Computed properties of CaMnS2 (I41/amd)

CaMnS2 was modelled from CaMnO2 (Fd-3m) by replacing O by S.

We optimised the atoms and lattice with plane-wave PBE, keeping the symmetry. We then ran r2SCAN on the result.

Computing times, on virtual CPUs of a shared Intel Xeon (Granite Rapids) server
Method | k-points | One run
PBE | 4×4×4 | 89 s on 1 CPU
r2SCAN | 4×4×4 | 2.9 min on 2 CPUs
One run is the wall time to compute the 16-atom cell from scratch, at fixed geometry with those k-points, plus any analysis of its bands, orbitals and charges, which differs between methods.

The relaxed crystal lies within 0.1 Å of the higher symmetry Fd-3m. In a test of crystals so near a higher symmetry, about one in twenty had stopped over 1 meV per atom short of its minimum. The formation energy's elemental references include antiferromagnetic fcc Mn and the S8 molecule. Bulk CaMnS2 was computed with one antiparallel order, which can lower its symmetry. At its relaxed geometry under PBE, the parallel order ends about 30 meV per magnetic atom higher, and no other order was tried.

{"space_group": "I41/amd (No. 141, origin choice 1)", "abc_angstrom": [7.68, 7.68, 10.91], "angles": [90, 90, 90], "sites": [["S", "16h", 0.2671, 0, 0.1324], ["Ca", "8c", 0, 0.25, 0.125], ["Mn", "8d", 0.25, 0, 0.375]]}

Ca has 6 S at 2.81 Å; Mn has 6 S at 2.63 to 2.65 Å.

Property | PBE | r2SCAN
Band gap (eV) | 0.92 | 1.71
Formation energy (eV/atom) | −1.310 | n/a
Volume per atom (Å³) | 20.11 | n/a
Bulk modulus (GPa) | 66 | n/a
Harmonic-mean electron mass (m_e) | 0.674 | 0.582
Shear modulus (GPa) | 36 | n/a
Debye temperature from elasticity (K) | 401 | n/a
Highest TO phonon at Γ (cm⁻¹) | 280 | n/a

In PBE the gap is indirect; the valence edge is mainly Mn d and S p; the conduction edge is mainly Mn d.

At 0 K, PBE finds no imaginary vibration at the zone centre.